Relaxed structures: Al3B5N8

In Al3B5N8, every N atom was replaced by P, As or Sb. Each began in the structure of Al3B5N8, and the atoms and the lattice relaxed within its symmetry.

Al3B5N8 (Pm), unstable to distortion according to a learned potential, relaxed in PBE+D3(BJ):
{"group": "Pm", "cell": {"a": 4.801, "b": 2.681, "c": 12.667, "beta": 98.73}, "sites": [["Al", "1a", 0.8867, 0, 0.8801], ["Al", "1a", 0.9182, 0, 0.1429], ["Al", "1b", 0.586, 0.5, 0.3455], ["B", "1a", 0.1052, 0, 0.361], ["B", "1a", 0.1179, 0, 0.6336], ["B", "1b", 0.3829, 0.5, 0.8721], ["B", "1b", 0.4026, 0.5, 0.1303], ["B", "1b", 0.6111, 0.5, 0.6312], ["N", "1a", 0.2401, 0, 0.8595], ["N", "1a", 0.3978, 0, 0.3833], ["N", "1a", 0.5504, 0, 0.15], ["N", "1a", 0.7787, 0, 0.633], ["N", "1b", 0.1092, 0.5, 0.1051], ["N", "1b", 0.2798, 0.5, 0.6304], ["N", "1b", 0.6775, 0.5, 0.8988], ["N", "1b", 0.9559, 0.5, 0.3432]]}
